Relaxed structures: GaN

Hydrostatic pressure was applied to GaN. The atoms and the lattice relaxed at each pressure.

GaN (R3m), relaxed in HSE06 (our DFT code):
{"group": "R3m", "cell": {"a": 3.182, "c": 38.909}, "sites": [["Ga", "3a", 0, 0, 0.1331], ["Ga", "3a", 0, 0, 0.2664], ["Ga", "3a", 0, 0, 0.533], ["Ga", "3a", 0, 0, 0.733], ["Ga", "3a", 0, 0, 0.9998], ["N", "3a", 0, 0, 0.0829], ["N", "3a", 0, 0, 0.2163], ["N", "3a", 0, 0, 0.4829], ["N", "3a", 0, 0, 0.6829], ["N", "3a", 0, 0, 0.9496]]}

GaN (R3m), relaxed in CAM-B3LYP (our DFT code):
{"group": "R3m", "cell": {"a": 3.178, "c": 38.888}, "sites": [["Ga", "3a", 0, 0, 0.0003], ["Ga", "3a", 0, 0, 0.267], ["Ga", "3a", 0, 0, 0.467], ["Ga", "3a", 0, 0, 0.7336], ["Ga", "3a", 0, 0, 0.8669], ["N", "3a", 0, 0, 0.0504], ["N", "3a", 0, 0, 0.3171], ["N", "3a", 0, 0, 0.5171], ["N", "3a", 0, 0, 0.7837], ["N", "3a", 0, 0, 0.917]]}

GaN (R3m), relaxed in vdW-DF-cx (SIESTA):
{"group": "R3m", "cell": {"a": 3.208, "c": 39.269}, "sites": [["Ga", "3a", 0, 0, 0.0003], ["Ga", "3a", 0, 0, 0.267], ["Ga", "3a", 0, 0, 0.467], ["Ga", "3a", 0, 0, 0.7336], ["Ga", "3a", 0, 0, 0.8669], ["N", "3a", 0, 0, 0.0504], ["N", "3a", 0, 0, 0.3171], ["N", "3a", 0, 0, 0.5171], ["N", "3a", 0, 0, 0.7837], ["N", "3a", 0, 0, 0.917]]}

GaN (R3m), at 2.5 GPa, relaxed in r2SCAN (our DFT code):
{"group": "R3m", "cell": {"a": 3.168, "c": 38.763}, "sites": [["Ga", "3a", 0, 0, 0.1331], ["Ga", "3a", 0, 0, 0.2664], ["Ga", "3a", 0, 0, 0.533], ["Ga", "3a", 0, 0, 0.733], ["Ga", "3a", 0, 0, 0.9997], ["N", "3a", 0, 0, 0.083], ["N", "3a", 0, 0, 0.2163], ["N", "3a", 0, 0, 0.4829], ["N", "3a", 0, 0, 0.6829], ["N", "3a", 0, 0, 0.9496]]}

GaN (R3m), at 2.5 GPa, relaxed in PBEsol (our DFT code):
{"group": "R3m", "cell": {"a": 3.168, "c": 38.763}, "sites": [["Ga", "3a", 0, 0, 0.1331], ["Ga", "3a", 0, 0, 0.2664], ["Ga", "3a", 0, 0, 0.533], ["Ga", "3a", 0, 0, 0.733], ["Ga", "3a", 0, 0, 0.9997], ["N", "3a", 0, 0, 0.083], ["N", "3a", 0, 0, 0.2163], ["N", "3a", 0, 0, 0.4829], ["N", "3a", 0, 0, 0.6829], ["N", "3a", 0, 0, 0.9496]]}

GaN (R3m), at 2.5 GPa, relaxed in HSE06 (our DFT code):
{"group": "R3m", "cell": {"a": 3.169, "c": 38.749}, "sites": [["Ga", "3a", 0, 0, 0.1331], ["Ga", "3a", 0, 0, 0.2664], ["Ga", "3a", 0, 0, 0.533], ["Ga", "3a", 0, 0, 0.733], ["Ga", "3a", 0, 0, 0.9998], ["N", "3a", 0, 0, 0.0829], ["N", "3a", 0, 0, 0.2163], ["N", "3a", 0, 0, 0.4829], ["N", "3a", 0, 0, 0.6829], ["N", "3a", 0, 0, 0.9496]]}

GaN (R3m), at 2.5 GPa, relaxed in CAM-B3LYP (our DFT code):
{"group": "R3m", "cell": {"a": 3.166, "c": 38.735}, "sites": [["Ga", "3a", 0, 0, 0.0003], ["Ga", "3a", 0, 0, 0.267], ["Ga", "3a", 0, 0, 0.467], ["Ga", "3a", 0, 0, 0.7336], ["Ga", "3a", 0, 0, 0.8669], ["N", "3a", 0, 0, 0.0504], ["N", "3a", 0, 0, 0.3171], ["N", "3a", 0, 0, 0.5171], ["N", "3a", 0, 0, 0.7837], ["N", "3a", 0, 0, 0.917]]}

GaN (R3m), at 5 GPa, relaxed in r2SCAN (our DFT code):
{"group": "R3m", "cell": {"a": 3.156, "c": 38.612}, "sites": [["Ga", "3a", 0, 0, 0.0003], ["Ga", "3a", 0, 0, 0.267], ["Ga", "3a", 0, 0, 0.467], ["Ga", "3a", 0, 0, 0.7336], ["Ga", "3a", 0, 0, 0.8669], ["N", "3a", 0, 0, 0.0504], ["N", "3a", 0, 0, 0.3171], ["N", "3a", 0, 0, 0.5171], ["N", "3a", 0, 0, 0.7837], ["N", "3a", 0, 0, 0.917]]}

GaN (R3m), at 5 GPa, relaxed in PBEsol (our DFT code):
{"group": "R3m", "cell": {"a": 3.155, "c": 38.606}, "sites": [["Ga", "3a", 0, 0, 0.1331], ["Ga", "3a", 0, 0, 0.2664], ["Ga", "3a", 0, 0, 0.533], ["Ga", "3a", 0, 0, 0.733], ["Ga", "3a", 0, 0, 0.9997], ["N", "3a", 0, 0, 0.083], ["N", "3a", 0, 0, 0.2163], ["N", "3a", 0, 0, 0.4829], ["N", "3a", 0, 0, 0.6829], ["N", "3a", 0, 0, 0.9496]]}

GaN (R3m), at 5 GPa, relaxed in HSE06 (our DFT code):
{"group": "R3m", "cell": {"a": 3.157, "c": 38.599}, "sites": [["Ga", "3a", 0, 0, 0.1331], ["Ga", "3a", 0, 0, 0.2664], ["Ga", "3a", 0, 0, 0.533], ["Ga", "3a", 0, 0, 0.733], ["Ga", "3a", 0, 0, 0.9998], ["N", "3a", 0, 0, 0.0829], ["N", "3a", 0, 0, 0.2163], ["N", "3a", 0, 0, 0.4829], ["N", "3a", 0, 0, 0.6829], ["N", "3a", 0, 0, 0.9496]]}

GaN (R3m), at 5 GPa, relaxed in CAM-B3LYP (our DFT code):
{"group": "R3m", "cell": {"a": 3.154, "c": 38.589}, "sites": [["Ga", "3a", 0, 0, 0.0003], ["Ga", "3a", 0, 0, 0.267], ["Ga", "3a", 0, 0, 0.467], ["Ga", "3a", 0, 0, 0.7336], ["Ga", "3a", 0, 0, 0.8669], ["N", "3a", 0, 0, 0.0504], ["N", "3a", 0, 0, 0.3171], ["N", "3a", 0, 0, 0.5171], ["N", "3a", 0, 0, 0.7837], ["N", "3a", 0, 0, 0.917]]}

GaN (R3m), at 7.5 GPa, relaxed in r2SCAN (our DFT code):
{"group": "R3m", "cell": {"a": 3.144, "c": 38.468}, "sites": [["Ga", "3a", 0, 0, 0.0003], ["Ga", "3a", 0, 0, 0.267], ["Ga", "3a", 0, 0, 0.467], ["Ga", "3a", 0, 0, 0.7336], ["Ga", "3a", 0, 0, 0.8669], ["N", "3a", 0, 0, 0.0504], ["N", "3a", 0, 0, 0.3171], ["N", "3a", 0, 0, 0.5171], ["N", "3a", 0, 0, 0.7837], ["N", "3a", 0, 0, 0.917]]}

GaN (R3m), at 7.5 GPa, relaxed in PBEsol (our DFT code):
{"group": "R3m", "cell": {"a": 3.143, "c": 38.457}, "sites": [["Ga", "3a", 0, 0, 0.1331], ["Ga", "3a", 0, 0, 0.2664], ["Ga", "3a", 0, 0, 0.533], ["Ga", "3a", 0, 0, 0.733], ["Ga", "3a", 0, 0, 0.9997], ["N", "3a", 0, 0, 0.083], ["N", "3a", 0, 0, 0.2163], ["N", "3a", 0, 0, 0.4829], ["N", "3a", 0, 0, 0.6829], ["N", "3a", 0, 0, 0.9496]]}

GaN (R3m), at 7.5 GPa, relaxed in HSE06 (our DFT code):
{"group": "R3m", "cell": {"a": 3.145, "c": 38.455}, "sites": [["Ga", "3a", 0, 0, 0.1331], ["Ga", "3a", 0, 0, 0.2664], ["Ga", "3a", 0, 0, 0.533], ["Ga", "3a", 0, 0, 0.733], ["Ga", "3a", 0, 0, 0.9998], ["N", "3a", 0, 0, 0.083], ["N", "3a", 0, 0, 0.2163], ["N", "3a", 0, 0, 0.4829], ["N", "3a", 0, 0, 0.6829], ["N", "3a", 0, 0, 0.9496]]}

GaN (R3m), at 7.5 GPa, relaxed in CAM-B3LYP (our DFT code):
{"group": "R3m", "cell": {"a": 3.143, "c": 38.45}, "sites": [["Ga", "3a", 0, 0, 0.0003], ["Ga", "3a", 0, 0, 0.267], ["Ga", "3a", 0, 0, 0.467], ["Ga", "3a", 0, 0, 0.7336], ["Ga", "3a", 0, 0, 0.8669], ["N", "3a", 0, 0, 0.0504], ["N", "3a", 0, 0, 0.3171], ["N", "3a", 0, 0, 0.5171], ["N", "3a", 0, 0, 0.7837], ["N", "3a", 0, 0, 0.917]]}

GaN (R3m), at 7.5 GPa, relaxed in vdW-DF-cx (SIESTA):
{"group": "R3m", "cell": {"a": 3.165, "c": 38.752}, "sites": [["Ga", "3a", 0, 0, 0.0003], ["Ga", "3a", 0, 0, 0.267], ["Ga", "3a", 0, 0, 0.467], ["Ga", "3a", 0, 0, 0.7336], ["Ga", "3a", 0, 0, 0.867], ["N", "3a", 0, 0, 0.0503], ["N", "3a", 0, 0, 0.3171], ["N", "3a", 0, 0, 0.5171], ["N", "3a", 0, 0, 0.7837], ["N", "3a", 0, 0, 0.917]]}
